Monoclinic HfSn3S8 from first principles

The starting structure is that of SnS2 (P-3m1), with 1/4 of the Sn replaced by Hf in one ordered arrangement.

The geometry is from r2SCAN+D3(BJ) (VASP, 450 eV cutoff) under symmetry constraints. Values from PBE+D3(BJ) (VASP) and the machine-learned potential MACE-MPA-0+D3(BJ) follow a separate relaxation.

Computing times, on virtual CPUs of a shared server
Method | k-points | One run
r2SCAN+D3(BJ) (VASP) | 7×7×7 | not given
r2SCAN+D3(BJ) (GPAW) | 7×7×7 | 51 min on 8 CPUs
PBE+D3(BJ) (VASP) | 7×7×7 | not given
TPSS (VASP) | 7×7×7 | not given
MACE-MPA-0+D3(BJ) | n/a | under 1 s on 1 CPU
One run is the wall time to compute the 12-atom cell from scratch, at fixed geometry with those k-points, plus any analysis of its bands, orbitals and charges, which differs between methods.

The formation energy's elemental references include the S8 molecule.

The crystal is monoclinic (C2/m). Its primitive cell in extended XYZ format, in Å:
12
Lattice="0 -3.6449 0 -3.0985 1.8225 -5.9467 9.5903 1.8225 -5.9332" pbc="T T T"
S 2.136 0 -1.451
S 1.13 -1.822 -4.478
S 2.22 0 -7.384
S 4.272 0 -4.496
S 5.361 1.822 -7.402
S 4.355 0 -10.429
S 8.547 0 -7.399
S -2.055 0 -4.481
Sn 0 0 0
Sn 0.079 0 -5.929
Sn 6.413 0 -5.95
Hf 3.246 1.822 -5.94

Hf has 6 S at 2.54 to 2.57 Å; Sn has 6 S at 2.56 to 2.59 Å.

Property | r2SCAN+D3(BJ) | PBE+D3(BJ) | MACE-MPA-0+D3(BJ)
Band gap (eV) | 0.93 | 0.46 | n/a
Formation energy (eV/atom) | −0.879 | −0.789 | −0.820
Volume per atom (Å³) | 22.91 | 22.43 | 22.06
Bulk modulus (GPa) | n/a | n/a | 45
Harmonic-mean electron mass (m_e) | 0.475 | 0.464 | n/a
Harmonic-mean hole mass (m_e) | 0.76 | 0.55 | n/a

In r2SCAN+D3(BJ) the gap is indirect; the valence edge is mainly S p; the conduction edge is mainly Sn s, S p and Hf d.

At 0 K, MACE-MPA-0+D3(BJ) finds no imaginary vibration in a supercell of 48 atoms.